Relaxed structures: CoFe

The crystal structure of CoFe was changed from P21/m to CsCl type or CuPt type. The composition was held, and the atoms and the lattice relaxed within each structure's symmetry.

CoFe (P21/m), spin-polarized, relaxed in PBEsol (GPAW):
{"group": "P2_1/m", "cell": {"a": 2.439, "b": 3.961, "c": 4.644, "beta": 100.46}, "sites": [["Co", "2e", 0.1343, 0.25, 0.3714], ["Fe", "2e", 0.3757, 0.75, 0.1295]]}
